Relaxed structures: Hf8Rh2AgAu

Biaxial strain was applied to Hf8Rh2AgAu in the (110) plane. Positive strain is tensile. Indices refer to the conventional cell of the ordered crystal (I4/mmm). On the tetragonal axes of the simpler crystal in which Ag and Au aren't told apart, (110) is of the type {100}. The atoms and the rest of the lattice relaxed, so that the only stress is the imposed one.

Hf8Rh2AgAu (I4/mmm), relaxed in r2SCAN-L (VASP):
{"group": "I4/mmm", "cell": {"a": 4.58, "c": 22.455}, "sites": [["Ag", "2a", 0, 0, 0], ["Au", "2b", 0, 0, 0.5], ["Hf", "4e", 0, 0, 0.1758], ["Hf", "4e", 0, 0, 0.3235], ["Hf", "8g", 0, 0.5, 0.0858], ["Rh", "4d", 0, 0.5, 0.25]]}

Hf8Rh2AgAu (I4/mmm), relaxed in HISS (our DFT code):
{"group": "I4/mmm", "cell": {"a": 4.557, "c": 22.73}, "sites": [["Ag", "2b", 0, 0, 0.5], ["Au", "2a", 0, 0, 0], ["Hf", "4e", 0, 0, 0.1767], ["Hf", "4e", 0, 0, 0.324], ["Hf", "8g", 0, 0.5, 0.0861], ["Rh", "4d", 0, 0.5, 0.25]]}

Hf8Rh2AgAu (I4/mmm), -1% biaxial strain in the (110) plane, relaxed in r2SCAN (our DFT code):
{"group": "Fmmm", "cell": {"a": 6.404, "b": 6.531, "c": 22.172}, "sites": [["Ag", "4b", 0, 0, 0.5], ["Au", "4a", 0, 0, 0], ["Hf", "8i", 0, 0, 0.1765], ["Hf", "8i", 0, 0, 0.3242], ["Hf", "16j", 0.25, 0.25, 0.0853], ["Rh", "8f", 0.25, 0.25, 0.25]]}

Hf8Rh2AgAu (I4/mmm), -1% biaxial strain in the (110) plane, relaxed in PBEsol (our DFT code):
{"group": "Fmmm", "cell": {"a": 6.373, "b": 6.503, "c": 21.858}, "sites": [["Ag", "4b", 0, 0, 0.5], ["Au", "4a", 0, 0, 0], ["Hf", "8i", 0, 0, 0.1763], ["Hf", "8i", 0, 0, 0.3242], ["Hf", "16j", 0.25, 0.25, 0.0851], ["Rh", "8f", 0.25, 0.25, 0.25]]}

Hf8Rh2AgAu (I4/mmm), -1% biaxial strain in the (110) plane, relaxed in r2SCAN-L (VASP):
{"group": "Fmmm", "cell": {"a": 6.412, "b": 6.538, "c": 22.231}, "sites": [["Ag", "4b", 0, 0, 0.5], ["Au", "4a", 0, 0, 0], ["Hf", "8i", 0, 0, 0.1763], ["Hf", "8i", 0, 0, 0.3243], ["Hf", "16j", 0.25, 0.25, 0.0855], ["Rh", "8f", 0.25, 0.25, 0.25]]}

Hf8Rh2AgAu (I4/mmm), -1% biaxial strain in the (110) plane, relaxed in HSE06 (our DFT code):
{"group": "Fmmm", "cell": {"a": 6.401, "b": 6.525, "c": 22.421}, "sites": [["Ag", "4b", 0, 0, 0.5], ["Au", "4a", 0, 0, 0], ["Hf", "8i", 0, 0, 0.1767], ["Hf", "8i", 0, 0, 0.3239], ["Hf", "16j", 0.25, 0.25, 0.0858], ["Rh", "8f", 0.25, 0.25, 0.25]]}

Hf8Rh2AgAu (I4/mmm), -2% biaxial strain in the (110) plane, relaxed in r2SCAN (our DFT code):
{"group": "Fmmm", "cell": {"a": 6.34, "b": 6.598, "c": 21.948}, "sites": [["Ag", "4b", 0, 0, 0.5], ["Au", "4a", 0, 0, 0], ["Hf", "8i", 0, 0, 0.1763], ["Hf", "8i", 0, 0, 0.3243], ["Hf", "16j", 0.25, 0.25, 0.0851], ["Rh", "8f", 0.25, 0.25, 0.25]]}

Hf8Rh2AgAu (I4/mmm), -2% biaxial strain in the (110) plane, relaxed in PBEsol (our DFT code):
{"group": "Fmmm", "cell": {"a": 6.309, "b": 6.573, "c": 21.637}, "sites": [["Ag", "4b", 0, 0, 0.5], ["Au", "4a", 0, 0, 0], ["Hf", "8i", 0, 0, 0.1761], ["Hf", "8i", 0, 0, 0.3244], ["Hf", "16j", 0.25, 0.25, 0.0849], ["Rh", "8f", 0.25, 0.25, 0.25]]}

Hf8Rh2AgAu (I4/mmm), -2% biaxial strain in the (110) plane, relaxed in r2SCAN-L (VASP):
{"group": "Fmmm", "cell": {"a": 6.347, "b": 6.605, "c": 22.006}, "sites": [["Ag", "4b", 0, 0, 0.5], ["Au", "4a", 0, 0, 0], ["Hf", "8i", 0, 0, 0.1761], ["Hf", "8i", 0, 0, 0.3245], ["Hf", "16j", 0.25, 0.25, 0.0853], ["Rh", "8f", 0.25, 0.25, 0.25]]}

Hf8Rh2AgAu (I4/mmm), -2% biaxial strain in the (110) plane, relaxed in HSE06 (our DFT code):
{"group": "Fmmm", "cell": {"a": 6.336, "b": 6.594, "c": 22.195}, "sites": [["Ag", "4b", 0, 0, 0.5], ["Au", "4a", 0, 0, 0], ["Hf", "8i", 0, 0, 0.1764], ["Hf", "8i", 0, 0, 0.3242], ["Hf", "16j", 0.25, 0.25, 0.0855], ["Rh", "8f", 0.25, 0.25, 0.25]]}

Hf8Rh2AgAu (I4/mmm), -3% biaxial strain in the (110) plane, relaxed in r2SCAN (our DFT code):
{"group": "Fmmm", "cell": {"a": 6.275, "b": 6.666, "c": 21.724}, "sites": [["Ag", "4b", 0, 0, 0.5], ["Au", "4a", 0, 0, 0], ["Hf", "8i", 0, 0, 0.176], ["Hf", "8i", 0, 0, 0.3245], ["Hf", "16j", 0.25, 0.25, 0.0848], ["Rh", "8f", 0.25, 0.25, 0.25]]}

Hf8Rh2AgAu (I4/mmm), -3% biaxial strain in the (110) plane, relaxed in PBEsol (our DFT code):
{"group": "Fmmm", "cell": {"a": 6.245, "b": 6.646, "c": 21.416}, "sites": [["Ag", "4b", 0, 0, 0.5], ["Au", "4a", 0, 0, 0], ["Hf", "8i", 0, 0, 0.1759], ["Hf", "8i", 0, 0, 0.3245], ["Hf", "16j", 0.25, 0.25, 0.0847], ["Rh", "8f", 0.25, 0.25, 0.25]]}

Hf8Rh2AgAu (I4/mmm), -3% biaxial strain in the (110) plane, relaxed in r2SCAN-L (VASP):
{"group": "Fmmm", "cell": {"a": 6.283, "b": 6.674, "c": 21.782}, "sites": [["Ag", "4b", 0, 0, 0.5], ["Au", "4a", 0, 0, 0], ["Hf", "8i", 0, 0, 0.1759], ["Hf", "8i", 0, 0, 0.3246], ["Hf", "16j", 0.25, 0.25, 0.085], ["Rh", "8f", 0.25, 0.25, 0.25]]}

Hf8Rh2AgAu (I4/mmm), -3% biaxial strain in the (110) plane, relaxed in HISS (our DFT code):
{"group": "Fmmm", "cell": {"a": 6.251, "b": 6.627, "c": 22.049}, "sites": [["Ag", "4b", 0, 0, 0.5], ["Au", "4a", 0, 0, 0], ["Hf", "8i", 0, 0, 0.1762], ["Hf", "8i", 0, 0, 0.3244], ["Hf", "16j", 0.25, 0.25, 0.0853], ["Rh", "8f", 0.25, 0.25, 0.25]]}

Hf8Rh2AgAu (I4/mmm), -3% biaxial strain in the (110) plane, relaxed in HSE06 (our DFT code):
{"group": "Fmmm", "cell": {"a": 6.271, "b": 6.656, "c": 21.968}, "sites": [["Ag", "4b", 0, 0, 0.5], ["Au", "4a", 0, 0, 0], ["Hf", "8i", 0, 0, 0.1762], ["Hf", "8i", 0, 0, 0.3243], ["Hf", "16j", 0.25, 0.25, 0.0852], ["Rh", "8f", 0.25, 0.25, 0.25]]}

Hf8Rh2AgAu (I4/mmm), -3% biaxial strain in the (110) plane, other dimensions held, relaxed in r2SCAN (our DFT code):
{"group": "Fmmm", "cell": {"a": 6.275, "b": 6.469, "c": 21.724}, "sites": [["Ag", "4b", 0, 0, 0.5], ["Au", "4a", 0, 0, 0], ["Hf", "8i", 0, 0, 0.1759], ["Hf", "8i", 0, 0, 0.3246], ["Hf", "16j", 0.25, 0.25, 0.0849], ["Rh", "8f", 0.25, 0.25, 0.25]]}

Hf8Rh2AgAu (I4/mmm), -3% biaxial strain in the (110) plane, other dimensions held, relaxed in PBEsol (our DFT code):
{"group": "Fmmm", "cell": {"a": 6.245, "b": 6.438, "c": 21.416}, "sites": [["Ag", "4b", 0, 0, 0.5], ["Au", "4a", 0, 0, 0], ["Hf", "8i", 0, 0, 0.1757], ["Hf", "8i", 0, 0, 0.3247], ["Hf", "16j", 0.25, 0.25, 0.0847], ["Rh", "8f", 0.25, 0.25, 0.25]]}

Hf8Rh2AgAu (I4/mmm), -3% biaxial strain in the (110) plane, other dimensions held, relaxed in r2SCAN-L (VASP):
{"group": "Fmmm", "cell": {"a": 6.283, "b": 6.477, "c": 21.782}, "sites": [["Ag", "4b", 0, 0, 0.5], ["Au", "4a", 0, 0, 0], ["Hf", "8i", 0, 0, 0.1758], ["Hf", "8i", 0, 0, 0.3248], ["Hf", "16j", 0.25, 0.25, 0.085], ["Rh", "8f", 0.25, 0.25, 0.25]]}

Hf8Rh2AgAu (I4/mmm), -3% biaxial strain in the (110) plane, other dimensions held, relaxed in HSE06 (our DFT code):
{"group": "Fmmm", "cell": {"a": 6.271, "b": 6.465, "c": 21.968}, "sites": [["Ag", "4b", 0, 0, 0.5], ["Au", "4a", 0, 0, 0], ["Hf", "8i", 0, 0, 0.1761], ["Hf", "8i", 0, 0, 0.3245], ["Hf", "16j", 0.25, 0.25, 0.0852], ["Rh", "8f", 0.25, 0.25, 0.25]]}
